Mo3CrN4 (P-6m2)

The starting structure is that of MoN (P6_3/mmc), with 1/4 of the Mo replaced by Cr in one ordered arrangement.

How was it computed?
The DFT code relaxed the cell in PBEsol, with the DFT code's soft PAW datasets, plane waves to 420 eV, Gaussian smearing of 0.1 eV. A copy was also relaxed with the machine-learned potential PET-OMat-S and r2SCAN.

Computing times, on virtual CPUs of a shared Intel Xeon (Granite Rapids) server
Method | k-points | One run
PBEsol | 15×15×3 | 50 s on 1 CPU
r2SCAN | 15×15×3 | 27 s on 1 CPU
PET-OMat-S | n/a | under 1 s on 1 CPU
One run is the wall time to compute the 8-atom cell from scratch, at fixed geometry with those k-points, plus any analysis of its bands, orbitals and charges, which differs between methods.

The density of states is a broadened average over interpolated bands, and can be 20% or more from the value at the Fermi level itself. The properties listed below are for a state with no moment on Cr.

What does the calculation predict?
Property | PBEsol | PET-OMat-S | r2SCAN
Formation energy (eV/atom) | −0.594 | −0.486 | −0.462
Volume per atom (Å³) | 9.33 | 9.61 | 9.49
Bulk modulus (GPa) | 378 | 321 | n/a
Density of states at E_F (states/eV per atom) | 0.51 | n/a | 0.50
Shear modulus (GPa) | 227 | 189 | n/a
Debye temperature from elasticity (K) | 796 | 731 | n/a
Highest phonon at Γ (cm⁻¹) | 635 | 599 | n/a

It has no band gap in PBEsol, and the states at the Fermi level are mainly Mo d and Cr d.

What is known of its stability?
At 0 K, PBEsol finds no imaginary vibration at the zone centre.

Where are the atoms?
The crystal is hexagonal, P-6m2 (No. 187), with a = 2.789 Å, c = 11.079 Å. Its sites are N 2h (1/3, 2/3, 0.1124), 2i (2/3, 1/3, 0.3761); Cr 1a (0, 0, 0); Mo 1b (0, 0, 1/2), 2g (0, 0, 0.2420).